Relaxed structures: CuInS2

In CuInS2, one In atom in 8 was replaced by Zn or Ge. All runs used one cell of 32 atoms, in which the atoms and the lattice relaxed.

Zn substituting for In in CuInS2 (P63/mmc), 1 in 8, relaxed in PBEsol (VASP):
{"group": "P-3m1", "cell": {"a": 7.658, "c": 13.885}, "sites": [["Cu", "2d", "1/3", "2/3", 0.7498], ["Cu", "6i", 0.1651, 0.3303, 0.2475], ["In", "1b", 0, 0, 0.5], ["In", "3e", 0, 0.5, 0], ["In", "3f", 0, 0.5, 0.5], ["S", "2d", "1/3", "2/3", 0.5985], ["S", "2d", "1/3", "2/3", 0.9009], ["S", "6i", 0.1609, 0.3217, 0.0962], ["S", "6i", 0.1665, 0.3331, 0.3995], ["Zn", "1a", 0, 0, 0]]}

Ge substituting for In in CuInS2 (P63/mmc), 1 in 8, relaxed in PBEsol (VASP):
{"group": "P-3m1", "cell": {"a": 7.677, "c": 13.913}, "sites": [["Cu", "2d", "1/3", "2/3", 0.7503], ["Cu", "6i", 0.1627, 0.3255, 0.2487], ["Ge", "1a", 0, 0, 0], ["In", "1b", 0, 0, 0.5], ["In", "3e", 0, 0.5, 0], ["In", "3f", 0, 0.5, 0.5], ["S", "2d", "1/3", "2/3", 0.5989], ["S", "2d", "1/3", "2/3", 0.9017], ["S", "6i", 0.1629, 0.3258, 0.0977], ["S", "6i", 0.1666, 0.3333, 0.4003]]}
